Computed properties of Rb4TaNb3N8 (P-4)

This crystal was modelled from KTaN2 (I-42d) by replacing 75% of the Ta by Nb in an ordered pattern, then replacing K by Rb.

r2SCAN: meta-GGA DFT (VASP), gave the structure
HSE06: hybrid DFT (Quantum ESPRESSO), at the r2SCAN geometry
PBEsol: plane-wave DFT (VASP), relaxed for itself

Computing times, on virtual CPUs of a shared Intel Xeon server
Method | k-points | One run
r2SCAN (VASP) | 5×5×3 | not given
PBEsol (VASP) | 5×5×3 | not given
HSE06 (Quantum ESPRESSO) | 3×3×2 | 14 min on 16 CPUs
One run is the wall time to compute the 16-atom cell from scratch, at fixed geometry with those k-points, plus any analysis of its bands, orbitals and charges, which differs between methods.

Optical values are for the mean permittivity over polarisations, from direct transitions, broadened by 0.1 eV or more, and lack excitons, local fields and phonons. They have a k-mesh of their own (8×8×4), which can leave them a few per cent off. For HSE06 they come from the transitions of r2SCAN, all moved by the difference between the direct gaps, which can jump by a few tenths of an eV where that gap changes its k-point or its bands. The onset of absorption is not the band gap. In tests on known crystals, it was typically 23% too low in PBEsol and 8% too low in r2SCAN, but 9% too high with the hybrid HSE06. In tests on transparent crystals, the index at 589 nm was typically 11% too high in PBEsol and 6% too high in r2SCAN, and 3 or 4% off with the hybrid HSE06.

data_Rb4TaNb3N8
_symmetry_space_group_name_H-M 'P-4'
_symmetry_Int_Tables_number 81
_cell_length_a 6.013
_cell_length_b 6.013
_cell_length_c 8.679
_cell_angle_alpha 90
_cell_angle_beta 90
_cell_angle_gamma 90
loop_
_atom_site_label
_atom_site_fract_x
_atom_site_fract_y
_atom_site_fract_z
N1 0.2502 0.0921 0.3752
N2 0.5921 0.2501 0.1254
Rb1 0 0.5 0.2514
Rb2 0 0 0
Rb3 0.5 0.5 0.5
Nb1 0.5 0 0.2502
Nb2 0 0 0.5
Ta1 0.5 0.5 0

Rb has 4 N at 3.07 to 3.08 Å; Ta has 4 N at 1.94 Å; Nb has 4 N at 1.93 Å.

At 0 K, the machine-learned potential SevenNet-l3i5 finds it unstable, with imaginary vibration at the zone centre (down to 35i cm⁻¹).

Band gap (eV): r2SCAN gives 2.36, HSE06 gives 2.91, PBEsol gives 2.03
Formation energy (eV/atom): r2SCAN gives −1.067, PBEsol gives −0.917
Volume per atom (Å³): r2SCAN gives 19.61, PBEsol gives 19.24
Onset of strong absorption (10 per μm), in eV: r2SCAN gives 2.75, HSE06 gives 3.21, PBEsol gives 2.45
Reflectance at 589 nm (%): r2SCAN gives 22.5, HSE06 gives 19.3, PBEsol gives 28.1
Refractive index at 589 nm: r2SCAN gives 2.80, HSE06 gives 2.57, PBEsol gives 3.25

In r2SCAN the gap is indirect; the valence edge is mainly N p; the conduction edge is mainly Nb d.